Sc2MnRu3Si4 (C222)

This crystal was derived from DyMn2Si2 (I4/mmm) by replacing Dy by Sc, then replacing 75% of the Mn by Ru in an ordered pattern.

Method
r2SCAN: meta-GGA DFT, gave the structure
PBEsol: plane-wave DFT, relaxed for itself

Computing times, on virtual CPUs of a shared AMD EPYC server
Method | k-points | One run
r2SCAN | 6×7×7 | 3.3 min on 1 CPU
PBEsol | 6×7×7 | 2.1 min on 1 CPU
PBEsol+DMFT (w2dynamics) | 8×8×6 | not given
One run is the wall time to compute the 10-atom cell from scratch, at fixed geometry with those k-points, plus any analysis of its bands, orbitals and charges, which differs between methods. DMFT's k-points and times are for primitive cells, which can have fewer atoms, and one run covers its bands and all the iterations of its loop.

r2SCAN tends to overstate a metal's moments. The formation energy's elemental references include antiferromagnetic fcc Mn. Bulk Sc2MnRu3Si4 was computed with parallel spins. At its relaxed geometry under PBEsol, the lower of two antiparallel starts ends about 25 meV per magnetic atom higher, and no other order was tried. That test may not hold for r2SCAN, which finds much larger moments.

Properties
Property | Method and value
Formation energy (eV/atom) | r2SCAN gives −0.775, PBEsol gives −0.738
Spin moment per atom (μB) | r2SCAN gives 0.27, PBEsol gives 0.21
Volume per atom (Å³) | r2SCAN gives 15.60, PBEsol gives 15.23
Bulk modulus (GPa) | PBEsol gives 166

It has no band gap in r2SCAN, and the states at the Fermi level are mainly Ru d and Sc d. Dynamical mean-field theory (PBEsol+DMFT in w2dynamics; U = 6 eV and J = 0.76 eV on Mn d; U = 4.7 eV and J = 0.62 eV on Ru d) describes the paramagnet at 600 K. Such results depend on U and J. The paramagnet is a bad metal, in which d electrons of Mn scatter too strongly to form quasiparticles, so it has no mass enhancement. It has unscreened d moments of up to 2.5 μB.

Stability
At 0 K, r2SCAN finds no imaginary vibration at the zone centre, though the machine-learned potential MACE-MPA-0 finds it unstable, with imaginary vibration at the zone centre (down to 30i cm⁻¹). Its r2SCAN energy of mixing from ScMn2Si2 and ScRu2Si2 in the I4/mmm structure is +16 meV/atom.

Structure
The crystal is orthorhombic (C222). Its primitive cell in POSCAR format:
Sc2MnRu3Si4
1.0
-4.0086 4.0086 0
-4.0085 -4.0085 0
-2.0042 -2.0042 4.8534
Si Ru Mn Sc
4 3 1 2
Direct
0.9935 0.6273 0.7559
0.5065 0.1168 0.7559
0.5065 0.8832 0.2441
0.9935 0.3727 0.2441
0.75 0 0.5
0.75 0.5 0.5
0.25 0 0.5
0.25 0.5 0.5
0.0019 0 0
0.4981 0.5 0